Computed properties of B2Al2NP3 (C2)

B2Al2NP3 was modelled from Ga2Al2NP3 (C2; itself made from GaP by substitution) by replacing Ga by B.

We optimised the atoms and lattice with plane-wave HSE06 in our DFT code, keeping the symmetry. We then ran RPA@r2SCAN (VASP) on the result. For comparison we relaxed it with r2SCAN (our DFT code).

Computing times, on virtual CPUs of a shared AMD EPYC server
Method | k-points | One run
HSE06 (our DFT code) | 6×6×6 | 52 s on 2 CPUs
HSE06 (VASP) | 3×3×3 | not given
r2SCAN (our DFT code) | 6×6×6 | 38 s on 1 CPU
mBJ (VASP) | 6×6×6 | not given
DD-RSH-CAM (our DFT code) | 3×3×3 | 27 s on 1 CPU
RPA@r2SCAN (VASP) | n/a | not given
One run is the wall time to compute the 8-atom cell from scratch, at fixed geometry with those k-points, plus any analysis of its bands, orbitals and charges, which differs between methods. One run of DD-RSH-CAM (our DFT code) leaves out the run for its permittivity. Semilocal runs correct the energies, forces and stresses of HSE06 (VASP) for a coarse k-mesh, and a single run's time leaves them out. The RPA's time for a cell covers about twenty starts of its program, on the primitive cell and several k-meshes, which count as one run.

The formation energy's elemental references include orthorhombic P. The RPA's numerical error is about 5 meV per atom in a crystal with a clear gap and 15 in one without, or at times three times that, so it doesn't resolve smaller differences.

The crystal is monoclinic (C2). Its primitive cell in POSCAR format:
B2Al2NP3
1.0
5.1843 -2.4174 -0.2002
5.1843 2.4174 -0.2002
-2.2348 0 4.306
N Al P B
1 2 3 2
Direct
0.9278 0.0722 0.5
0.5572 0.217 0.6072
0.783 0.4428 0.3928
0.3099 0.6901 0
0.6187 0.8759 0.8039
0.1241 0.3813 0.1961
0.1992 0.0199 0.817
0.9801 0.8008 0.183

Band gap (eV): HSE06 gives 0.86, r2SCAN gives 0.58
Formation energy (eV/atom): HSE06 gives −0.461, r2SCAN gives −0.477, RPA@r2SCAN gives −0.514
Volume per atom (Å³): HSE06 gives 13.22, r2SCAN gives 13.35
Harmonic-mean electron mass (m_e): r2SCAN gives 0.292

In HSE06 the gap is direct; the valence edge is mainly P p and N p; the conduction edge is mainly P s, B p and Al p. PBEsol in our DFT code disagrees on the band gap, giving 0.02 eV. Local-orbital PBEsol in the program PySCF disagrees on the band gap, giving 0.13 eV. The cohesive energies that follow leave out zero-point motion and spin-orbit coupling. Auxiliary-field quantum Monte Carlo (AFQMC, in our DFT code with VASP) gives a cohesive energy of 4.80 ± 0.05 eV/atom at the HSE06 geometry, while PBEsol gives 5.19, r2SCAN gives 4.79, Hartree-Fock gives 2.89 and the RPA on Hartree-Fock's orbitals gives 4.43.

At 0 K, PBEsol in our DFT code finds no imaginary vibration at the zone centre.